Relaxed structures: Ba2CaAu

In Ba2CaAu, one Au atom in 8 was replaced by Cu or Zn. All runs used one cell of 32 atoms, in which the atoms and the lattice relaxed.

Ba2CaAu (P4/mmm), relaxed in PBEsol (our DFT code):
{"group": "P4/mmm", "cell": {"a": 3.979, "c": 10.016}, "sites": [["Au", "1d", 0.5, 0.5, 0.5], ["Ba", "2g", 0, 0, 0.3162], ["Ca", "1c", 0.5, 0.5, 0]]}

Ba2CaAu (P4/mmm), relaxed in r2SCAN+SOC (our DFT code):
{"group": "P4/mmm", "cell": {"a": 4.038, "c": 10.418}, "sites": [["Au", "1d", 0.5, 0.5, 0.5], ["Ba", "2g", 0, 0, 0.3197], ["Ca", "1c", 0.5, 0.5, 0]]}

Ba2CaAu (P4/mmm), relaxed in HSE06 (our DFT code):
{"group": "P4/mmm", "cell": {"a": 4.085, "c": 10.403}, "sites": [["Au", "1d", 0.5, 0.5, 0.5], ["Ba", "2g", 0, 0, 0.3166], ["Ca", "1c", 0.5, 0.5, 0]]}

Ba2CaAu (P4/mmm), relaxed in optB88-vdW (CP2K):
{"group": "P4/mmm", "cell": {"a": 4.079, "c": 10.114}, "sites": [["Au", "1d", 0.5, 0.5, 0.5], ["Ba", "2g", 0, 0, 0.3118], ["Ca", "1c", 0.5, 0.5, 0]]}

Cu substituting for Au in Ba2CaAu (P4/mmm), 1 in 8, relaxed in r2SCAN (our DFT code):
{"group": "I4/mmm", "cell": {"a": 11.433, "c": 20.833}, "sites": [["Au", "2b", 0, 0, 0.5], ["Au", "4c", 0, 0.5, 0], ["Au", "8h", 0.2489, 0.2489, 0], ["Ba", "16n", 0, 0.2493, 0.0906], ["Ba", "16n", 0, 0.2503, 0.4093], ["Ca", "4d", 0, 0.5, 0.25], ["Ca", "4e", 0, 0, 0.2497], ["Ca", "8f", 0.25, 0.25, 0.25], ["Cu", "2a", 0, 0, 0]]}

Cu substituting for Au in Ba2CaAu (P4/mmm), 1 in 8, relaxed in PBEsol (our DFT code):
{"group": "I4/mmm", "cell": {"a": 11.235, "c": 20.017}, "sites": [["Au", "2b", 0, 0, 0.5], ["Au", "4c", 0, 0.5, 0], ["Au", "8h", 0.2489, 0.2489, 0], ["Ba", "16n", 0, 0.2491, 0.0918], ["Ba", "16n", 0, 0.2504, 0.4081], ["Ca", "4d", 0, 0.5, 0.25], ["Ca", "4e", 0, 0, 0.2498], ["Ca", "8f", 0.25, 0.25, 0.25], ["Cu", "2a", 0, 0, 0]]}

Cu substituting for Au in Ba2CaAu (P4/mmm), 1 in 8, relaxed in r2SCAN+SOC (our DFT code):
{"group": "I4/mmm", "cell": {"a": 11.41, "c": 20.829}, "sites": [["Au", "2b", 0, 0, 0.5], ["Au", "4c", 0, 0.5, 0], ["Au", "8h", 0.2486, 0.2486, 0], ["Ba", "16n", 0, 0.2498, 0.0902], ["Ba", "16n", 0, 0.2502, 0.4099], ["Ca", "4d", 0, 0.5, 0.25], ["Ca", "4e", 0, 0, 0.2496], ["Ca", "8f", 0.25, 0.25, 0.25], ["Cu", "2a", 0, 0, 0]]}

Cu substituting for Au in Ba2CaAu (P4/mmm), 1 in 8, relaxed in HSE06 (our DFT code):
{"group": "I4/mmm", "cell": {"a": 11.548, "c": 20.801}, "sites": [["Au", "2b", 0, 0, 0.5], ["Au", "4c", 0, 0.5, 0], ["Au", "8h", 0.2484, 0.2484, 0], ["Ba", "16n", 0, 0.25, 0.4084], ["Ba", "16n", 0, 0.2508, 0.092], ["Ca", "4d", 0, 0.5, 0.25], ["Ca", "4e", 0, 0, 0.2496], ["Ca", "8f", 0.25, 0.25, 0.25], ["Cu", "2a", 0, 0, 0]]}

Cu substituting for Au in Ba2CaAu (P4/mmm), 1 in 8, relaxed in optB88-vdW (CP2K):
{"group": "I4/mmm", "cell": {"a": 11.523, "c": 20.218}, "sites": [["Au", "2b", 0, 0, 0.5], ["Au", "4c", 0, 0.5, 0], ["Au", "8h", 0.2488, 0.2488, 0], ["Ba", "16n", 0, 0.2496, 0.0941], ["Ba", "16n", 0, 0.2502, 0.4059], ["Ca", "4d", 0, 0.5, 0.25], ["Ca", "4e", 0, 0, 0.2497], ["Ca", "8f", 0.25, 0.25, 0.25], ["Cu", "2a", 0, 0, 0]]}

Zn substituting for Au in Ba2CaAu (P4/mmm), 1 in 8, relaxed in r2SCAN (our DFT code):
{"group": "I4/mmm", "cell": {"a": 11.47, "c": 20.787}, "sites": [["Au", "2b", 0, 0, 0.5], ["Au", "4c", 0, 0.5, 0], ["Au", "8h", 0.248, 0.248, 0], ["Ba", "16n", 0, 0.2489, 0.4093], ["Ba", "16n", 0, 0.2525, 0.0913], ["Ca", "4d", 0, 0.5, 0.25], ["Ca", "4e", 0, 0, 0.2487], ["Ca", "8f", 0.25, 0.25, 0.25], ["Zn", "2a", 0, 0, 0]]}

Zn substituting for Au in Ba2CaAu (P4/mmm), 1 in 8, relaxed in PBEsol (our DFT code):
{"group": "I4/mmm", "cell": {"a": 11.271, "c": 19.98}, "sites": [["Au", "2b", 0, 0, 0.5], ["Au", "4c", 0, 0.5, 0], ["Au", "8h", 0.2474, 0.2474, 0], ["Ba", "16n", 0, 0.249, 0.4081], ["Ba", "16n", 0, 0.2528, 0.0927], ["Ca", "4d", 0, 0.5, 0.25], ["Ca", "4e", 0, 0, 0.2488], ["Ca", "8f", 0.25, 0.25, 0.25], ["Zn", "2a", 0, 0, 0]]}

Zn substituting for Au in Ba2CaAu (P4/mmm), 1 in 8, relaxed in r2SCAN+SOC (our DFT code):
{"group": "I4/mmm", "cell": {"a": 11.445, "c": 20.804}, "sites": [["Au", "2b", 0, 0, 0.5], ["Au", "4c", 0, 0.5, 0], ["Au", "8h", 0.2475, 0.2475, 0], ["Ba", "16n", 0, 0.249, 0.4099], ["Ba", "16n", 0, 0.253, 0.091], ["Ca", "4d", 0, 0.5, 0.25], ["Ca", "4e", 0, 0, 0.2487], ["Ca", "8f", 0.25, 0.25, 0.25], ["Zn", "2a", 0, 0, 0]]}

Zn substituting for Au in Ba2CaAu (P4/mmm), 1 in 8, relaxed in HSE06 (our DFT code):
{"group": "I4/mmm", "cell": {"a": 11.582, "c": 20.739}, "sites": [["Au", "2b", 0, 0, 0.5], ["Au", "4c", 0, 0.5, 0], ["Au", "8h", 0.2475, 0.2475, 0], ["Ba", "16n", 0, 0.2489, 0.4083], ["Ba", "16n", 0, 0.2529, 0.0925], ["Ca", "4d", 0, 0.5, 0.25], ["Ca", "4e", 0, 0, 0.2486], ["Ca", "8f", 0.25, 0.25, 0.25], ["Zn", "2a", 0, 0, 0]]}

Zn substituting for Au in Ba2CaAu (P4/mmm), 1 in 8, relaxed in optB88-vdW (CP2K):
{"group": "I4/mmm", "cell": {"a": 11.56, "c": 20.175}, "sites": [["Au", "2b", 0, 0, 0.5], ["Au", "4c", 0, 0.5, 0], ["Au", "8h", 0.2476, 0.2476, 0], ["Ba", "16n", 0, 0.2493, 0.4058], ["Ba", "16n", 0, 0.2522, 0.0949], ["Ca", "4d", 0, 0.5, 0.25], ["Ca", "4e", 0, 0, 0.2488], ["Ca", "8f", 0.25, 0.25, 0.25], ["Zn", "2a", 0, 0, 0]]}
